Relaxed structures: AlAs

In AlAs, one As atom in 24 was replaced by Ge or Sb. All runs used one cell of 48 atoms, in which the atoms and the lattice relaxed.

Ge substituting for As in AlAs (P63mc), 1 in 24, relaxed in r2SCAN (VASP):
{"group": "R3", "cell": {"a": 13.879, "c": 19.785}, "sites": [["Al", "3a", 0, 0, 0.1683], ["Al", "3a", 0, 0, 0.4998], ["Al", "3a", 0, 0, 0.8335], ["Al", "9b", 0, 0.5001, 0.167], ["Al", "9b", 0.0003, 0.1666, 0.6669], ["Al", "9b", 0.0006, 0.5, 0.834], ["Al", "9b", 0.0008, 0.6668, 0.0002], ["Al", "9b", 0.1651, 0.0001, 0.3338], ["Al", "9b", 0.1667, 0.4998, 0.6666], ["Al", "9b", 0.1668, 0.3339, 0.8336], ["As", "3a", 0, 0, 0.6247], ["As", "3a", 0, 0, 0.9581], ["As", "9b", 0, 0.1666, 0.1242], ["As", "9b", 0.0001, 0.6665, 0.7918], ["As", "9b", 0.0001, 0.5005, 0.2917], ["As", "9b", 0.0001, 0.1667, 0.7917], ["As", "9b", 0.0004, 0.4997, 0.6249], ["As", "9b", 0.1659, 0.4991, 0.1255], ["As", "9b", 0.1665, 0.3338, 0.292], ["Ge", "3a", 0, 0, 0.2915]]}

Ge substituting for As in AlAs (P63mc), 1 in 24, relaxed in PBEsol (GPAW):
{"group": "R3", "cell": {"a": 13.899, "c": 19.8}, "sites": [["Al", "3a", 0, 0, 0.1681], ["Al", "3a", 0, 0, 0.4996], ["Al", "3a", 0, 0, 0.8334], ["Al", "9b", 0.0004, 0.1665, 0.6669], ["Al", "9b", 0.0008, 0.5001, 0.8342], ["Al", "9b", 0.001, 0.6669, 0.0002], ["Al", "9b", 0.1652, 0.0001, 0.3339], ["Al", "9b", 0.1665, 0.8332, 0.5004], ["Al", "9b", 0.1668, 0.4997, 0.6665], ["Al", "9b", 0.1668, 0.334, 0.8335], ["As", "3a", 0, 0, 0.6246], ["As", "3a", 0, 0, 0.9581], ["As", "9b", 0.0001, 0.1665, 0.1241], ["As", "9b", 0.0001, 0.6664, 0.7918], ["As", "9b", 0.0001, 0.5007, 0.2918], ["As", "9b", 0.0002, 0.1668, 0.7917], ["As", "9b", 0.0004, 0.4995, 0.6249], ["As", "9b", 0.1658, 0.4989, 0.1256], ["As", "9b", 0.1664, 0.3338, 0.2922], ["Ge", "3a", 0, 0, 0.2916]]}

Sb substituting for As in AlAs (P63mc), 1 in 24, relaxed in r2SCAN (VASP):
{"group": "R3", "cell": {"a": 13.921, "c": 19.836}, "sites": [["Al", "3a", 0, 0, 0.1595], ["Al", "3a", 0, 0, 0.4994], ["Al", "3a", 0, 0, 0.8335], ["Al", "9b", 0.0007, 0.6672, 0.0008], ["Al", "9b", 0.0009, 0.5002, 0.8345], ["Al", "9b", 0.0013, 0.166, 0.6668], ["Al", "9b", 0.1571, 0.4903, 0.0029], ["Al", "9b", 0.1666, 0.8332, 0.8331], ["Al", "9b", 0.1668, 0.8327, 0.5008], ["Al", "9b", 0.1669, 0.0012, 0.9991], ["As", "3a", 0, 0, 0.6243], ["As", "3a", 0, 0, 0.9581], ["As", "9b", 0.0001, 0.1665, 0.7916], ["As", "9b", 0.0003, 0.5011, 0.2919], ["As", "9b", 0.0006, 0.6671, 0.1254], ["As", "9b", 0.0028, 0.5014, 0.6244], ["As", "9b", 0.1651, 0.4984, 0.1268], ["As", "9b", 0.1651, 0.4984, 0.7899], ["As", "9b", 0.1681, 0.8317, 0.2924], ["Sb", "3a", 0, 0, 0.2915]]}

Sb substituting for As in AlAs (P63mc), 1 in 24, relaxed in PBEsol (GPAW):
{"group": "R3", "cell": {"a": 13.938, "c": 19.844}, "sites": [["Al", "3a", 0, 0, 0.1659], ["Al", "3a", 0, 0, 0.5002], ["Al", "3a", 0, 0, 0.8263], ["Al", "9b", 0.0008, 0.6673, 0.6675], ["Al", "9b", 0.0009, 0.5003, 0.5012], ["Al", "9b", 0.0013, 0.1659, 0.3335], ["Al", "9b", 0.1575, 0.4906, 0.6695], ["Al", "9b", 0.1666, 0.8332, 0.4997], ["Al", "9b", 0.1668, 0.8327, 0.1675], ["Al", "9b", 0.167, 0.0011, 0.6657], ["As", "3a", 0, 0, 0.2908], ["As", "3a", 0, 0, 0.6248], ["As", "9b", 0.0001, 0.1665, 0.4583], ["As", "9b", 0.0003, 0.5011, 0.9586], ["As", "9b", 0.0006, 0.6671, 0.7921], ["As", "9b", 0.0026, 0.5014, 0.291], ["As", "9b", 0.165, 0.4984, 0.4566], ["As", "9b", 0.1651, 0.4984, 0.7935], ["As", "9b", 0.1679, 0.8317, 0.9591], ["Sb", "3a", 0, 0, 0.9582]]}
